Hexagonal DySmMn8C2 from first principles

The starting structure is that of LaYCo8B2 (P6/mmm), with Y replaced by Sm, Co replaced by Mn, La replaced by Dy, and B replaced by C.

Method
VASP relaxed the atoms and the lattice in PBE, with PBE PAW potentials (C, Mn_pv, Sm_3, Dy_3), a 520 eV cutoff, Gaussian smearing of 0.1 eV and 6×6×2 k-points along the computed cell's own vectors. The spins are collinear and spin–orbit coupling is left out, so no moment has an orbital part. An atom's moment is the part within a sphere round it, so the atoms' moments needn't add up to the cell's. In a test, such moments on V to Ni lay typically 0.2 to 0.4 μB from measured ordered moments. In a test, a search of spin orders like the one below ended with antiparallel spins for three in four known antiferromagnets, and with parallel ones for seven in eight ferromagnets.

Computing times, on virtual CPUs of a shared server
Method | k-points | Work | Runs | Total CPU time
PBE (VASP) | 6×6×2 | 1 cell of 24 atoms, relaxed | 10 | 29 h
A total includes any relaxation, mostly from another method's geometry, and further runs for band edges, spin states, other properties or references, whose cells and meshes can differ.

The 4f electrons of Sm are frozen in the core, as in Sm³⁺, so no computed moment includes theirs. By Hund's rules the free ion has 0.71 μB, from spin and orbit together, and a crystal's field can lower that. The 4f electrons of Dy are frozen in the core, as in Dy³⁺, so no computed moment includes theirs. By Hund's rules the free ion has 10 μB, from spin and orbit together, and a crystal's field can lower that. The PBE formation energy is against the pure elements, each relaxed by the same method, and has no fitted corrections. In a test on known compounds, such values lay typically 0.05 eV per atom from measured enthalpies, and over 0.18 in one case of ten. It doesn't show whether the crystal is stable against other compounds.

Structure
The crystal is hexagonal (P6/mmm). Its 24-atom cell in POSCAR format:
DySmMn8C2
1.0
5.1735 0 0
-2.5867 4.4804 0
0 0 13.6219
C Mn Sm Dy
4 16 2 2
Direct
0.3333 0.6667 0.25
0.6667 0.3333 0.25
0.3333 0.6667 0.75
0.6667 0.3333 0.75
0.5 0 0.3524
0 0.5 0.3524
0.5 0.5 0.3524
0.5 0 0.1476
0 0.5 0.1476
0.5 0.5 0.1476
0.3333 0.6667 0
0.6667 0.3333 0
0.5 0 0.8524
0 0.5 0.8524
0.5 0.5 0.8524
0.5 0 0.6476
0 0.5 0.6476
0.5 0.5 0.6476
0.3333 0.6667 0.5
0.6667 0.3333 0.5
0 0 0.25
0 0 0.75
0 0 0
0 0 0.5

Spin moments in μB, without the 4f electrons of Sm and Dy, in the same order of atoms:
PBE: 0.00 0.00 0.00 0.00 1.86 1.86 1.86 −1.86 −1.86 −1.86 2.42 2.42 −1.86 −1.86 −1.86 1.86 1.86 1.86 −2.42 −2.42 0.00 0.00 0.24 −0.24

Results
Property | Method and value
Net spin moment of the 24-atom cell, without the 4f electrons of Sm and Dy | PBE gives 0.00 μB
Formation energy | PBE gives −0.023 eV/atom
Volume | PBE gives 13.16 Å³ per atom

In PBE the state given has antiparallel spins that cancel, and no gap or one of under 0.1 eV. Its spins started with sizes of 4 μB on Mn. The cell was doubled to hold this order. The crystal was first relaxed from a start with parallel spins, and two other patterns of signs were then tried at that geometry. The lower lay 79 meV per atom of Mn below the first state, so it was relaxed in its turn and is the one given. The first had parallel spins, with a net moment of 23.13 μB for this cell. An order that wasn't tried may lie lower. The relaxation kept the symmetry of the atoms and their starting spins. Any distortions of under 0.02 Å were then averaged out.